Relaxed structures: Y2InGaO6

In Y2InGaO6 at 16 GPa, every O atom was replaced by S or Se. Each began in the structure of Y2InGaO6, and the atoms and the lattice relaxed at 16 GPa within its symmetry.

Y2InGaS6 (P-6m2), at 16 GPa, relaxed in PBEsol (Quantum ESPRESSO):
{"group": "P-6m2", "cell": {"a": 4.023, "c": 14.233}, "sites": [["Ga", "1a", 0, 0, 0], ["In", "1d", "1/3", "2/3", 0.5], ["S", "1e", "2/3", "1/3", 0], ["S", "1f", "2/3", "1/3", 0.5], ["S", "2g", 0, 0, 0.1578], ["S", "2h", "1/3", "2/3", 0.3274], ["Y", "2i", "2/3", "1/3", 0.2407]]}

Y2InGaSe6 (P-6m2), at 16 GPa, relaxed in PBEsol (Quantum ESPRESSO):
{"group": "P-6m2", "cell": {"a": 4.174, "c": 14.955}, "sites": [["Ga", "1a", 0, 0, 0], ["In", "1d", "1/3", "2/3", 0.5], ["Se", "1e", "2/3", "1/3", 0], ["Se", "1f", "2/3", "1/3", 0.5], ["Se", "2g", 0, 0, 0.1583], ["Se", "2h", "1/3", "2/3", 0.3284], ["Y", "2i", "2/3", "1/3", 0.2415]]}
